Lu6ZnPbC2 (P4/mmm)

This crystal was modelled from Lu6ZnSnC2 (P4/mmm; itself made from Mn3SnC by substitution) by replacing Sn by Pb.

The geometry is from PBEsol (VASP, 520 eV cutoff) under symmetry constraints. Values from the machine-learned potential PET-MAD-S 1.6 follow a separate relaxation.

Computing times, on virtual CPUs of a shared server
Method | k-points | One run
PBEsol (VASP) | 7×7×3 | 6.2 min on 1 CPU
PET-MAD-S 1.6 | n/a | under 1 s on 1 CPU
One run is the wall time to compute the 10-atom cell from scratch, at fixed geometry with those k-points, plus any analysis of its bands, orbitals and charges, which differs between methods.

The formation energy's elemental references include diamond-cubic C.

The crystal is tetragonal (P4/mmm). Its primitive cell in extended XYZ format, in Å:
10
Lattice="4.6956 0 0 0 4.6956 0 0 0 9.404" pbc="T T T"
C 2.348 2.348 2.367
C 2.348 2.348 7.037
Zn 0 0 0
Pb 0 0 4.702
Lu 2.348 2.348 0
Lu 2.348 0 2.243
Lu 0 2.348 2.243
Lu 2.348 2.348 4.702
Lu 2.348 0 7.161
Lu 0 2.348 7.161

At 0 K, PET-MAD-S 1.6 finds no imaginary vibration in a supercell of 40 atoms.

Formation energy (eV/atom): PBEsol gives −0.521, PET-MAD-S 1.6 gives −0.603
Volume per atom (Å³): PBEsol gives 20.73, PET-MAD-S 1.6 gives 20.91
Bulk modulus (GPa): PET-MAD-S 1.6 gives 93

It has no band gap in PBEsol.